Relaxed structures: Sr5Ga2Bi

The amount of Sn in Sr5Ga2Bi was varied, by putting it in place of one Ga atom (site 2 of 2) in cells of 32 and 16 atoms. In each cell the atoms and the lattice relaxed.

Sr5Ga2Bi (I4/mcm), relaxed in PBEsol:
{"group": "I4/mcm", "cell": {"a": 8.43, "c": 15.561}, "sites": [["Bi", "4a", 0, 0, 0.25], ["Ga", "8h", 0.1099, 0.3901, 0.5], ["Sr", "4c", 0, 0, 0], ["Sr", "16l", 0.173, 0.327, 0.1401]]}

Sr5Ga2Bi (I4/mcm), relaxed in HSE06:
{"group": "I4/mcm", "cell": {"a": 8.534, "c": 16.018}, "sites": [["Bi", "4a", 0, 0, 0.25], ["Ga", "8h", 0.1092, 0.3908, 0.5], ["Sr", "4c", 0, 0, 0], ["Sr", "16l", 0.1737, 0.3263, 0.1392]]}

Sn substituting for Ga (site 2 of 2) in Sr5Ga2Bi (I4/mcm), 12.5% Sn, relaxed in r2SCAN:
{"group": "Cmm2", "cell": {"a": 12.129, "b": 15.727, "c": 12.149}, "sites": [["Bi", "4c", 0.25, 0.25, 0.4974], ["Bi", "4c", 0.25, 0.25, 0.9994], ["Ga", "2a", 0, 0, 0.1307], ["Ga", "2b", 0, 0.5, 0.6418], ["Ga", "2b", 0, 0.5, 0.8583], ["Ga", "4d", 0.1082, 0, 0.7512], ["Ga", "4d", 0.1085, 0.5, 0.2501], ["Sn", "2a", 0, 0, 0.3699], ["Sr", "4d", 0.2498, 0.5, 0.9968], ["Sr", "4d", 0.2498, 0, 0.5033], ["Sr", "4e", 0, 0.1396, 0.9258], ["Sr", "4e", 0, 0.1424, 0.5809], ["Sr", "4e", 0, 0.3622, 0.0746], ["Sr", "4e", 0, 0.3631, 0.4246], ["Sr", "8f", 0.1733, 0.3606, 0.7504], ["Sr", "8f", 0.1755, 0.1365, 0.2475]]}

Sn substituting for Ga (site 2 of 2) in Sr5Ga2Bi (I4/mcm), 12.5% Sn, relaxed in PBEsol:
{"group": "Cmm2", "cell": {"a": 11.966, "b": 15.533, "c": 11.985}, "sites": [["Bi", "4c", 0.25, 0.25, 0.4982], ["Bi", "4c", 0.25, 0.25, 0.9989], ["Ga", "2a", 0, 0, 0.1307], ["Ga", "2b", 0, 0.5, 0.6407], ["Ga", "2b", 0, 0.5, 0.8593], ["Ga", "4d", 0.1093, 0, 0.751], ["Ga", "4d", 0.1097, 0.5, 0.2504], ["Sn", "2a", 0, 0, 0.3699], ["Sr", "4d", 0.249, 0.5, 0.5028], ["Sr", "4d", 0.2493, 0.5, 0.9972], ["Sr", "4e", 0, 0.1406, 0.9246], ["Sr", "4e", 0, 0.1433, 0.5813], ["Sr", "4e", 0, 0.3605, 0.0763], ["Sr", "4e", 0, 0.361, 0.423], ["Sr", "8f", 0.1727, 0.3595, 0.7503], ["Sr", "8f", 0.1743, 0.1387, 0.2477]]}

Sn substituting for Ga (site 2 of 2) in Sr5Ga2Bi (I4/mcm), 12.5% Sn, relaxed in HSE06:
{"group": "Cmm2", "cell": {"a": 12.133, "b": 15.953, "c": 12.136}, "sites": [["Bi", "4c", 0.25, 0.25, 0.0008], ["Bi", "4c", 0.25, 0.25, 0.4958], ["Ga", "2a", 0, 0, 0.1299], ["Ga", "2b", 0, 0.5, 0.6412], ["Ga", "2b", 0, 0.5, 0.8597], ["Ga", "4d", 0.1071, 0.5, 0.2508], ["Ga", "4d", 0.1084, 0, 0.7509], ["Sn", "2a", 0, 0, 0.3699], ["Sr", "4d", 0.2491, 0.5, 0.9954], ["Sr", "4d", 0.2499, 0.5, 0.5047], ["Sr", "4e", 0, 0.1401, 0.925], ["Sr", "4e", 0, 0.1426, 0.5803], ["Sr", "4e", 0, 0.361, 0.074], ["Sr", "4e", 0, 0.3623, 0.426], ["Sr", "8f", 0.1718, 0.3594, 0.7505], ["Sr", "8f", 0.1753, 0.1361, 0.2475]]}

Sn substituting for Ga (site 2 of 2) in Sr5Ga2Bi (I4/mcm), 25% Sn, relaxed in r2SCAN:
{"group": "Fmm2", "cell": {"a": 12.148, "b": 15.79, "c": 12.164}, "sites": [["Bi", "8b", 0.25, 0.25, 0.247], ["Ga", "4a", 0, 0, 0.3812], ["Ga", "8d", 0.1078, 0, 0.0014], ["Sn", "4a", 0, 0, 0.6192], ["Sr", "8c", 0, 0.1388, 0.1754], ["Sr", "8c", 0, 0.1423, 0.8301], ["Sr", "8d", 0.25, 0, 0.2501], ["Sr", "16e", 0.1742, 0.138, 0.4979]]}

Sn substituting for Ga (site 2 of 2) in Sr5Ga2Bi (I4/mcm), 25% Sn, relaxed in PBEsol:
{"group": "Fmm2", "cell": {"a": 11.964, "b": 15.649, "c": 11.971}, "sites": [["Bi", "8b", 0.25, 0.25, 0.2474], ["Ga", "4a", 0, 0, 0.3809], ["Ga", "8d", 0.1092, 0, 0.0015], ["Sn", "4a", 0, 0, 0.6191], ["Sr", "8c", 0, 0.1407, 0.1736], ["Sr", "8c", 0, 0.1433, 0.8311], ["Sr", "8d", 0.249, 0, 0.2501], ["Sr", "16e", 0.1734, 0.1398, 0.4982]]}

Sn substituting for Ga (site 2 of 2) in Sr5Ga2Bi (I4/mcm), 25% Sn, relaxed in HSE06:
{"group": "Fmm2", "cell": {"a": 12.128, "b": 16.122, "c": 12.071}, "sites": [["Bi", "8b", 0.25, 0.25, 0.2528], ["Ga", "4a", 0, 0, 0.1199], ["Ga", "8d", 0.1078, 0, 0.4982], ["Sn", "4a", 0, 0, 0.8808], ["Sr", "8c", 0, 0.1399, 0.3258], ["Sr", "8c", 0, 0.1427, 0.6694], ["Sr", "8d", 0.2496, 0, 0.2499], ["Sr", "16e", 0.1736, 0.1387, 0.0017]]}
